Crystal record: RbNa2As (Pmmn)

This crystal was derived from CsNa2P (Pmmn) by replacing Cs by Rb, then replacing P by As.

We optimised the atoms and lattice with plane-wave PBEsol in VASP, keeping the symmetry. For comparison we relaxed it with the hybrid HSE06 (VASP) and the machine-learned potential PET-MAD-S 1.6.

Computing times, on virtual CPUs of a shared Intel Xeon server
Method | k-points | One run
PBEsol (VASP) | 5×4×4 | not given
r2SCAN (GPAW) | 5×4×4 | 2.1 min on 2 CPUs
HSE06 (VASP) | 3×3×3 | not given
PET-MAD-S 1.6 | n/a | under 1 s on 1 CPU
One run is the wall time to compute the 8-atom cell from scratch, at fixed geometry with those k-points, plus any analysis of its bands, orbitals and charges, which differs between methods. Semilocal runs correct the energies, forces and stresses of HSE06 (VASP) for a coarse k-mesh, and a single run's time leaves them out.

The HSE06 k-mesh is coarse, which can put its gap about 0.1 eV off. A review of the runs doubts the band gap from PBEsol (VASP), as a threshold in the analysis may have set a very small gap to zero, or decided whether a gap counts as direct.

Band gap (eV): PBEsol gives 0.00, HSE06 gives 0.58
Formation energy (eV/atom): PBEsol gives −0.356, HSE06 gives −0.427, PET-MAD-S 1.6 gives −0.502
Volume per atom (Å³): PBEsol gives 31.18, HSE06 gives 31.81, PET-MAD-S 1.6 gives 30.96
Bulk modulus (GPa): PBEsol gives 16, PET-MAD-S 1.6 gives 16
Harmonic-mean electron mass (m_e): HSE06 gives 0.114
Shear modulus (GPa): PBEsol gives 9, PET-MAD-S 1.6 gives 9

It has no band gap in PBEsol. HLE16 in the program VASP disagrees on the band gap, giving 1.00 eV.

At 0 K, PBEsol finds no imaginary vibration at the zone centre.

The crystal is orthorhombic (Pmmn). Its primitive cell in JSON:
{"lattice_angstrom": [[5.064, 0.0, 0.0], [0.0, 6.7283, 0.0], [0.0, 0.0, 7.3201]], "species": ["Na", "Na", "Na", "Na", "As", "As", "Rb", "Rb"], "fractional": [[0.0, 0.7755, 0.612], [0.5, 0.7245, 0.388], [0.0, 0.2245, 0.612], [0.5, 0.2755, 0.388], [0.0, 0.5, 0.2907], [0.5, 0.0, 0.7093], [0.0, 0.0, 0.0682], [0.5, 0.5, 0.9318]]}